Relaxed structures: Sc4ZrCd5

In Sc4ZrCd5, every Zr atom was replaced by Ti, Hf or Ta. Each began in the structure of Sc4ZrCd5, and the atoms and the lattice relaxed within its symmetry.

Sc4TiCd5 (P4/mmm), spin-polarized, relaxed in TM (VASP):
{"group": "P4/mmm", "cell": {"a": 3.487, "c": 17.139}, "sites": [["Cd", "1d", 0.5, 0.5, 0.5], ["Cd", "2h", 0.5, 0.5, 0.0914], ["Cd", "2h", 0.5, 0.5, 0.2945], ["Sc", "2g", 0, 0, 0.1916], ["Sc", "2g", 0, 0, 0.3972], ["Ti", "1a", 0, 0, 0]]}

Sc4HfCd5 (P4/mmm), relaxed in PBEsol (our DFT code):
{"group": "P4/mmm", "cell": {"a": 3.464, "c": 17.477}, "sites": [["Cd", "1d", 0.5, 0.5, 0.5], ["Cd", "2h", 0.5, 0.5, 0.0992], ["Cd", "2h", 0.5, 0.5, 0.298], ["Hf", "1a", 0, 0, 0], ["Sc", "2g", 0, 0, 0.1979], ["Sc", "2g", 0, 0, 0.3995]]}

Sc4HfCd5 (P4/mmm), relaxed in TM (VASP):
{"group": "P4/mmm", "cell": {"a": 3.476, "c": 17.561}, "sites": [["Cd", "1d", 0.5, 0.5, 0.5], ["Cd", "2h", 0.5, 0.5, 0.0979], ["Cd", "2h", 0.5, 0.5, 0.2972], ["Hf", "1a", 0, 0, 0], ["Sc", "2g", 0, 0, 0.1965], ["Sc", "2g", 0, 0, 0.3989]]}

Sc4TaCd5 (P4/mmm), unstable to distortion according to a learned potential, relaxed in PBEsol (our DFT code):
{"group": "P4/mmm", "cell": {"a": 3.475, "c": 16.925}, "sites": [["Cd", "1d", 0.5, 0.5, 0.5], ["Cd", "2h", 0.5, 0.5, 0.0937], ["Cd", "2h", 0.5, 0.5, 0.2931], ["Sc", "2g", 0, 0, 0.1902], ["Sc", "2g", 0, 0, 0.3967], ["Ta", "1a", 0, 0, 0]]}

Sc4TaCd5 (P4/mmm), unstable to distortion according to a learned potential, relaxed in HSE06 (our DFT code):
{"group": "P4/mmm", "cell": {"a": 3.495, "c": 17.366}, "sites": [["Cd", "1d", 0.5, 0.5, 0.5], ["Cd", "2h", 0.5, 0.5, 0.094], ["Cd", "2h", 0.5, 0.5, 0.2924], ["Sc", "2g", 0, 0, 0.1908], ["Sc", "2g", 0, 0, 0.3964], ["Ta", "1a", 0, 0, 0]]}
